Computed properties of Sc8C2O (C2/m)

The starting structure is a calculated one from the Alexandria database (agm005868552).

We optimised the atoms and lattice with plane-wave r2SCAN in our DFT code, keeping the symmetry. We then ran the hybrid HSE06 (our DFT code) on the result. For comparison we relaxed it with PBEsol (our DFT code) and the machine-learned potential SevenNet-0.

Computing times, on virtual CPUs of a shared AMD EPYC server
Method | k-points | One run
r2SCAN (our DFT code) | 6×6×6 | 56 s on 2 CPUs
r2SCAN (VASP) | 6×6×6 | not given
PBEsol (our DFT code) | 6×6×6 | 70 s on 1 CPU
r2SCAN (our DFT code, second run) | 6×6×6 | 60 s on 1 CPU
HSE06 (our DFT code) | 6×6×6 | 74 s on 6 CPUs
HSEsol (our DFT code) | 6×6×6 | 76 s on 6 CPUs
SevenNet-0 | n/a | under 1 s on 1 CPU
One run is the wall time to compute the 11-atom cell from scratch, at fixed geometry with those k-points, plus any analysis of its bands, orbitals and charges, which differs between methods.

The formation energy's elemental references include diamond-cubic C. HSE06 tends to make a metal's bands too wide and its moments too large, so a GGA is often nearer to measurement. The density of states is a broadened average over interpolated bands, and can be 20% or more from the value at the Fermi level itself.

Property | Method and value
Formation energy (eV/atom) | r2SCAN gives −0.883, PBEsol gives −0.804, SevenNet-0 gives −0.912
Volume per atom (Å³) | r2SCAN gives 18.07, PBEsol gives 17.47, SevenNet-0 gives 17.94
Bulk modulus (GPa) | PBEsol gives 89, SevenNet-0 gives 109
Density of states within 0.4 eV of E_F (states/eV per atom) | r2SCAN gives 0.98, HSE06 gives 0.78, PBEsol gives 1.04
Shear modulus (GPa) | PBEsol gives 50, SevenNet-0 gives 42
Debye temperature from elasticity (K) | PBEsol gives 483, SevenNet-0 gives 452

It has no band gap in r2SCAN, and the states at the Fermi level are mainly Sc d. It has none in HSE06 or HSEsol either.

At 0 K, PBEsol finds no imaginary vibration at the zone centre.

The crystal is monoclinic (C2/m). Its primitive cell in POSCAR format:
Sc8C2O
1.0
5.6075 -3.3349 0.0001
5.6075 3.3349 0.0001
-1.7182 0 5.3156
C O Sc
2 1 8
Direct
0.2511 0.2511 0.5097
0.7489 0.7489 0.4903
0 0 0
0.1242 0.1242 0.7608
0.8758 0.8758 0.2392
0.3738 0.3738 0.267
0.6262 0.6262 0.733
0.8912 0.3713 0.2602
0.1088 0.6287 0.7398
0.6287 0.1088 0.7398
0.3713 0.8912 0.2602